Relaxed structures: RbVSe2

One point defect at a time was put into RbVSe2: V vacancy (site 1 of 2); V vacancy (site 2 of 2). The perfect cell has 32 atoms. Its lattice was held, and the atoms relaxed.

A neutral V vacancy (site 1 of 2) in RbVSe2 (Fddd), 32-atom cell, spin-polarized, relaxed in PBEsol:
31
Lattice="-2.8479 -6.7286 0 -8.5436 6.7286 0 -2.8479 0 -12.1933" pbc="T T T"
V -8.541 -0.003 -12.184
V -5.693 0.008 -12.176
Se -9.982 -1.349 -10.905
Se -4.26 -1.311 -10.865
Se -12.812 1.339 -10.908
Se -7.12 1.326 -10.862
Rb -9.975 3.363 -10.382
Rb -7.111 -3.364 -10.228
Rb -11.395 0 -7.869
Rb -5.694 -0.001 -7.7
Se -5.559 -4.682 -7.38
Se -8.684 -2.046 -7.39
Se -2.838 -2.046 -7.431
Se -8.555 2.044 -7.433
V -4.274 -3.377 -6.091
V -9.968 3.363 -6.114
V -7.116 3.377 -6.098
Se -5.512 -2.069 -4.759
Se -11.343 2.009 -4.797
Se -5.875 2.073 -4.767
Se -8.591 4.717 -4.8
Rb -8.48 -0.139 -4.417
Rb -2.908 0.138 -4.405
Rb -7.113 -3.362 -1.908
Rb -9.976 3.364 -1.863
Se -4.28 -5.393 -1.309
Se -9.982 -1.329 -1.332
Se -4.255 -1.334 -1.286
Se -7.115 1.325 -1.31
V -2.849 -6.724 -0.01
V -8.549 -0.008 -0.018

A neutral V vacancy (site 2 of 2) in RbVSe2 (Fddd), 32-atom cell, spin-polarized, relaxed in PBEsol:
31
Lattice="-2.8479 -6.7286 0 -8.5436 6.7286 0 -2.8479 0 -12.1933" pbc="T T T"
V -11.39 0.012 -12.185
V -8.542 0.003 -12.189
Se -9.969 -1.306 -10.861
Se -4.271 -1.347 -10.904
Se -12.827 1.347 -10.897
Se -7.107 1.309 -10.87
Rb -7.153 -3.39 -10.337
Rb -9.932 3.389 -10.332
Rb -5.609 -0.181 -7.78
Rb -11.479 0.181 -7.776
Se -5.886 -4.665 -7.431
Se -2.659 -2.064 -7.431
Se -8.588 -2.014 -7.4
Se -8.499 2.014 -7.4
V -7.132 -3.364 -6.097
V -9.955 3.364 -6.096
V -7.12 3.365 -6.086
Se -5.846 -2.078 -4.787
Se -5.72 2.027 -4.77
Se -11.241 2.079 -4.786
Se -8.519 4.703 -4.77
Rb -2.851 -0.003 -4.481
Rb -8.541 0.001 -4.334
Rb -7.114 -3.358 -1.862
Rb -9.973 3.358 -1.864
Se -4.278 -5.418 -1.332
Se -9.951 -1.334 -1.3
Se -4.285 -1.324 -1.325
Se -7.115 1.344 -1.296
V -2.85 -0.012 -0.011
V -8.544 6.726 -0.009
